Relaxed structures: C5H7N3O3

Hydrostatic pressure was applied to C5H7N3O3. The atoms and the lattice relaxed at each pressure.

C5H7N3O3 (P21/c), relaxed in r2SCAN+D3(BJ) (our DFT code) (doubtful: two programs disagree under rVV10):
{"group": "P2_1/c", "cell": {"a": 3.964, "b": 15.196, "c": 11.041, "beta": 100.29}, "sites": [["C", "4e", 0.0343, 0.6453, 0.1306], ["C", "4e", 0.0715, 0.5594, 0.3279], ["C", "4e", 0.1809, 0.2105, 0.223], ["C", "4e", 0.2183, 0.2399, 0.8291], ["C", "4e", 0.2279, 0.5991, 0.9549], ["H", "4e", 0.024, 0.1019, 0.6035], ["H", "4e", 0.0439, 0.5765, 0.421], ["H", "4e", 0.0969, 0.0045, 0.2052], ["H", "4e", 0.2433, 0.2219, 0.133], ["H", "4e", 0.3353, 0.5405, 0.327], ["H", "4e", 0.3643, 0.6606, 0.9503], ["H", "4e", 0.3748, 0.5445, 0.9284], ["N", "4e", 0.0182, 0.1361, 0.2504], ["N", "4e", 0.0827, 0.2196, 0.4202], ["N", "4e", 0.3775, 0.1571, 0.8492], ["O", "4e", 0.1918, 0.5818, 0.0809], ["O", "4e", 0.3832, 0.1205, 0.949], ["O", "4e", 0.4938, 0.6248, 0.7352]]}

C5H7N3O3 (P21/c), relaxed in rVV10 (our DFT code) (doubtful: two programs disagree under rVV10):
{"group": "P2_1/c", "cell": {"a": 3.938, "b": 15.35, "c": 11.008, "beta": 100.85}, "sites": [["C", "4e", 0.0306, 0.6446, 0.1312], ["C", "4e", 0.0592, 0.5588, 0.3307], ["C", "4e", 0.1813, 0.2112, 0.2213], ["C", "4e", 0.2174, 0.2395, 0.8288], ["C", "4e", 0.2239, 0.5973, 0.9532], ["H", "4e", 0.032, 0.1004, 0.6064], ["H", "4e", 0.0496, 0.5772, 0.4258], ["H", "4e", 0.1287, 0.0068, 0.2003], ["H", "4e", 0.2414, 0.2233, 0.1304], ["H", "4e", 0.3184, 0.5353, 0.3258], ["H", "4e", 0.3646, 0.6583, 0.9492], ["H", "4e", 0.3712, 0.5424, 0.9275], ["N", "4e", 0.0221, 0.136, 0.2484], ["N", "4e", 0.0842, 0.2191, 0.4206], ["N", "4e", 0.3746, 0.1566, 0.85], ["O", "4e", 0.1871, 0.5803, 0.0813], ["O", "4e", 0.3796, 0.1202, 0.9522], ["O", "4e", 0.4956, 0.6229, 0.7353]]}

C5H7N3O3 (P21/c), relaxed in optB88-vdW (SIESTA):
{"group": "P2_1/c", "cell": {"a": 3.853, "b": 15.415, "c": 10.96, "beta": 102.02}, "sites": [["C", "4e", 0.0385, 0.6415, 0.1333], ["C", "4e", 0.0695, 0.5538, 0.3334], ["C", "4e", 0.1759, 0.2076, 0.2164], ["C", "4e", 0.2139, 0.242, 0.8262], ["C", "4e", 0.2258, 0.5959, 0.9535], ["H", "4e", 0.0448, 0.099, 0.6082], ["H", "4e", 0.0502, 0.5709, 0.4308], ["H", "4e", 0.1222, 0.0005, 0.2035], ["H", "4e", 0.2361, 0.2196, 0.1227], ["H", "4e", 0.345, 0.5314, 0.3327], ["H", "4e", 0.3698, 0.6586, 0.9514], ["H", "4e", 0.3806, 0.5409, 0.9256], ["N", "4e", 0.0131, 0.1322, 0.2447], ["N", "4e", 0.079, 0.2171, 0.4196], ["N", "4e", 0.3787, 0.1591, 0.8486], ["O", "4e", 0.1954, 0.5769, 0.0824], ["O", "4e", 0.3802, 0.1218, 0.9519], ["O", "4e", 0.4809, 0.6261, 0.7364]]}

C5H7N3O3 (P21/c), at 2 GPa, relaxed in r2SCAN+D3(BJ) (our DFT code) (doubtful: two programs disagree under rVV10):
{"group": "P2_1/c", "cell": {"a": 3.706, "b": 15.051, "c": 10.817, "beta": 101.36}, "sites": [["C", "4e", 0.0437, 0.6432, 0.1327], ["C", "4e", 0.0778, 0.5556, 0.3318], ["C", "4e", 0.1704, 0.2109, 0.2173], ["C", "4e", 0.2078, 0.239, 0.8258], ["C", "4e", 0.2332, 0.5963, 0.9525], ["H", "4e", 0.0315, 0.5703, 0.4254], ["H", "4e", 0.0387, 0.0993, 0.6072], ["H", "4e", 0.0968, 0.0007, 0.2092], ["H", "4e", 0.2314, 0.2229, 0.1252], ["H", "4e", 0.3635, 0.5373, 0.3376], ["H", "4e", 0.3776, 0.6586, 0.9491], ["H", "4e", 0.3892, 0.5417, 0.9249], ["N", "4e", 0.0089, 0.1344, 0.246], ["N", "4e", 0.0724, 0.219, 0.4189], ["N", "4e", 0.3736, 0.1555, 0.8486], ["O", "4e", 0.2009, 0.5781, 0.0813], ["O", "4e", 0.375, 0.1192, 0.9507], ["O", "4e", 0.4852, 0.6218, 0.7351]]}

C5H7N3O3 (P21/c), at 2 GPa, relaxed in rVV10 (our DFT code) (doubtful: two programs disagree under rVV10):
{"group": "P2_1/c", "cell": {"a": 3.728, "b": 15.21, "c": 10.773, "beta": 102.27}, "sites": [["C", "4e", 0.0458, 0.6419, 0.133], ["C", "4e", 0.0683, 0.5539, 0.334], ["C", "4e", 0.1671, 0.2099, 0.2165], ["C", "4e", 0.2035, 0.2401, 0.8263], ["C", "4e", 0.2327, 0.595, 0.9504], ["H", "4e", 0.0395, 0.5699, 0.4301], ["H", "4e", 0.0417, 0.0976, 0.6107], ["H", "4e", 0.1252, 0.0017, 0.2059], ["H", "4e", 0.2271, 0.2223, 0.1236], ["H", "4e", 0.3476, 0.5312, 0.3366], ["H", "4e", 0.3769, 0.6571, 0.9475], ["H", "4e", 0.3893, 0.5405, 0.9232], ["N", "4e", 0.0075, 0.1332, 0.2443], ["N", "4e", 0.0689, 0.2177, 0.4198], ["N", "4e", 0.369, 0.1569, 0.8505], ["O", "4e", 0.2028, 0.5766, 0.0815], ["O", "4e", 0.3684, 0.1204, 0.9547], ["O", "4e", 0.4862, 0.6227, 0.7335]]}

C5H7N3O3 (P21/c), at 2 GPa, relaxed in optB88-vdW (SIESTA):
{"group": "P2_1/c", "cell": {"a": 3.667, "b": 15.329, "c": 10.768, "beta": 102.99}, "sites": [["C", "4e", 0.0491, 0.6399, 0.1362], ["C", "4e", 0.0718, 0.5506, 0.3368], ["C", "4e", 0.163, 0.2078, 0.2106], ["C", "4e", 0.2009, 0.2416, 0.8224], ["C", "4e", 0.2321, 0.5945, 0.9526], ["H", "4e", 0.0377, 0.5656, 0.4348], ["H", "4e", 0.0541, 0.0974, 0.6106], ["H", "4e", 0.1283, 0.5019, 0.7077], ["H", "4e", 0.2218, 0.2204, 0.1151], ["H", "4e", 0.3636, 0.5279, 0.3415], ["H", "4e", 0.3804, 0.6579, 0.9518], ["H", "4e", 0.3952, 0.5399, 0.9237], ["N", "4e", 0.0027, 0.1309, 0.24], ["N", "4e", 0.0669, 0.2165, 0.4175], ["N", "4e", 0.3737, 0.1587, 0.8477], ["O", "4e", 0.2046, 0.5743, 0.0837], ["O", "4e", 0.3737, 0.1223, 0.9534], ["O", "4e", 0.475, 0.6247, 0.7364]]}

C5H7N3O3 (P21/c), at 4 GPa, relaxed in r2SCAN+D3(BJ) (our DFT code) (doubtful: two programs disagree under rVV10):
{"group": "P2_1/c", "cell": {"a": 3.577, "b": 14.998, "c": 10.619, "beta": 102.42}, "sites": [["C", "4e", 0.0547, 0.6409, 0.1375], ["C", "4e", 0.0808, 0.5514, 0.3371], ["C", "4e", 0.157, 0.2097, 0.2097], ["C", "4e", 0.1945, 0.2399, 0.8202], ["C", "4e", 0.2388, 0.595, 0.9535], ["H", "4e", 0.0278, 0.5644, 0.4319], ["H", "4e", 0.0452, 0.0988, 0.6076], ["H", "4e", 0.1031, 0.502, 0.7097], ["H", "4e", 0.2176, 0.2219, 0.1159], ["H", "4e", 0.3765, 0.532, 0.3462], ["H", "4e", 0.3893, 0.6574, 0.952], ["H", "4e", 0.3973, 0.5405, 0.924], ["N", "4e", 0.0024, 0.6321, 0.2608], ["N", "4e", 0.06, 0.2175, 0.4149], ["N", "4e", 0.3677, 0.1568, 0.8462], ["O", "4e", 0.2097, 0.5752, 0.0845], ["O", "4e", 0.37, 0.1218, 0.9513], ["O", "4e", 0.4834, 0.622, 0.7367]]}

C5H7N3O3 (P21/c), at 4 GPa, relaxed in rVV10 (our DFT code) (doubtful: two programs disagree under rVV10):
{"group": "P2_1/c", "cell": {"a": 3.61, "b": 15.144, "c": 10.594, "beta": 103.33}, "sites": [["C", "4e", 0.057, 0.6398, 0.1376], ["C", "4e", 0.0711, 0.5498, 0.3388], ["C", "4e", 0.1541, 0.2086, 0.2093], ["C", "4e", 0.1912, 0.2411, 0.8211], ["C", "4e", 0.2375, 0.5939, 0.9512], ["H", "4e", 0.0302, 0.564, 0.4354], ["H", "4e", 0.0486, 0.097, 0.611], ["H", "4e", 0.1282, 0.5012, 0.7081], ["H", "4e", 0.2142, 0.2211, 0.1151], ["H", "4e", 0.3611, 0.5268, 0.3463], ["H", "4e", 0.3859, 0.6564, 0.95], ["H", "4e", 0.3973, 0.5398, 0.9223], ["N", "4e", 0.0042, 0.631, 0.262], ["N", "4e", 0.0573, 0.2163, 0.416], ["N", "4e", 0.3653, 0.1584, 0.8485], ["O", "4e", 0.2125, 0.574, 0.0845], ["O", "4e", 0.3673, 0.123, 0.9555], ["O", "4e", 0.4826, 0.6232, 0.7347]]}

C5H7N3O3 (P21/c), at 4 GPa, relaxed in optB88-vdW (SIESTA):
{"group": "P2_1/c", "cell": {"a": 3.551, "b": 15.267, "c": 10.618, "beta": 103.69}, "sites": [["C", "4e", 0.0572, 0.6386, 0.1393], ["C", "4e", 0.073, 0.5481, 0.3402], ["C", "4e", 0.1516, 0.2077, 0.205], ["C", "4e", 0.1901, 0.2416, 0.8185], ["C", "4e", 0.2352, 0.5935, 0.9527], ["H", "4e", 0.0307, 0.5618, 0.4388], ["H", "4e", 0.0618, 0.0967, 0.6114], ["H", "4e", 0.1347, 0.5032, 0.7094], ["H", "4e", 0.2093, 0.2208, 0.1081], ["H", "4e", 0.3738, 0.5245, 0.3479], ["H", "4e", 0.3878, 0.6571, 0.953], ["H", "4e", 0.4019, 0.5391, 0.9227], ["N", "4e", 0.0063, 0.6298, 0.2648], ["N", "4e", 0.0578, 0.2158, 0.4151], ["N", "4e", 0.3701, 0.159, 0.8467], ["O", "4e", 0.2107, 0.5723, 0.0856], ["O", "4e", 0.3713, 0.1238, 0.9548], ["O", "4e", 0.4717, 0.624, 0.7367]]}

C5H7N3O3 (P21/c), at 6 GPa, relaxed in r2SCAN+D3(BJ) (our DFT code) (doubtful: two programs disagree under rVV10):
{"group": "P2_1/c", "cell": {"a": 3.487, "b": 14.957, "c": 10.471, "beta": 103.23}, "sites": [["C", "4e", 0.0634, 0.6394, 0.141], ["C", "4e", 0.082, 0.5486, 0.3409], ["C", "4e", 0.1452, 0.2091, 0.2038], ["C", "4e", 0.1831, 0.2404, 0.8161], ["C", "4e", 0.2427, 0.5941, 0.9542], ["H", "4e", 0.0232, 0.5605, 0.4363], ["H", "4e", 0.0502, 0.0984, 0.6082], ["H", "4e", 0.1095, 0.5034, 0.7107], ["H", "4e", 0.2055, 0.2216, 0.1089], ["H", "4e", 0.3847, 0.528, 0.3528], ["H", "4e", 0.3971, 0.6567, 0.9542], ["H", "4e", 0.4038, 0.5399, 0.9235], ["N", "4e", 0.0118, 0.6307, 0.2659], ["N", "4e", 0.05, 0.2165, 0.412], ["N", "4e", 0.363, 0.1577, 0.8449], ["O", "4e", 0.2159, 0.5732, 0.0868], ["O", "4e", 0.3672, 0.124, 0.9525], ["O", "4e", 0.4823, 0.6219, 0.7372]]}

C5H7N3O3 (P21/c), at 6 GPa, relaxed in rVV10 (our DFT code) (doubtful: two programs disagree under rVV10):
{"group": "P2_1/c", "cell": {"a": 3.522, "b": 15.093, "c": 10.465, "beta": 104.08}, "sites": [["C", "4e", 0.0646, 0.6385, 0.1408], ["C", "4e", 0.0714, 0.5474, 0.3419], ["C", "4e", 0.1436, 0.2082, 0.2041], ["C", "4e", 0.1815, 0.2414, 0.8173], ["C", "4e", 0.2408, 0.5933, 0.9518], ["H", "4e", 0.0221, 0.5604, 0.4388], ["H", "4e", 0.0539, 0.0965, 0.6115], ["H", "4e", 0.1335, 0.5026, 0.7099], ["H", "4e", 0.2034, 0.221, 0.1088], ["H", "4e", 0.369, 0.5236, 0.3528], ["H", "4e", 0.3917, 0.6562, 0.9519], ["H", "4e", 0.4042, 0.5395, 0.9219], ["N", "4e", 0.0127, 0.6299, 0.2666], ["N", "4e", 0.0487, 0.2155, 0.4133], ["N", "4e", 0.3626, 0.159, 0.8473], ["O", "4e", 0.2183, 0.5723, 0.0866], ["O", "4e", 0.3672, 0.1248, 0.9565], ["O", "4e", 0.4799, 0.6231, 0.7353]]}

C5H7N3O3 (P21/c), at 6 GPa, relaxed in optB88-vdW (SIESTA):
{"group": "P2_1/c", "cell": {"a": 3.459, "b": 15.21, "c": 10.511, "beta": 104.21}, "sites": [["C", "4e", 0.0673, 0.6378, 0.1427], ["C", "4e", 0.0749, 0.5463, 0.3431], ["C", "4e", 0.1364, 0.2081, 0.1994], ["C", "4e", 0.1764, 0.2413, 0.8144], ["C", "4e", 0.2405, 0.593, 0.9537], ["H", "4e", 0.0187, 0.5587, 0.4412], ["H", "4e", 0.0654, 0.0972, 0.6111], ["H", "4e", 0.1362, 0.5039, 0.7122], ["H", "4e", 0.1921, 0.2217, 0.1014], ["H", "4e", 0.3848, 0.5222, 0.3554], ["H", "4e", 0.3995, 0.6566, 0.9554], ["H", "4e", 0.4079, 0.5384, 0.9224], ["N", "4e", 0.0182, 0.6293, 0.2695], ["N", "4e", 0.0467, 0.2154, 0.4122], ["N", "4e", 0.3649, 0.1591, 0.8452], ["O", "4e", 0.2171, 0.5709, 0.0877], ["O", "4e", 0.3721, 0.1255, 0.9559], ["O", "4e", 0.4724, 0.623, 0.7377]]}
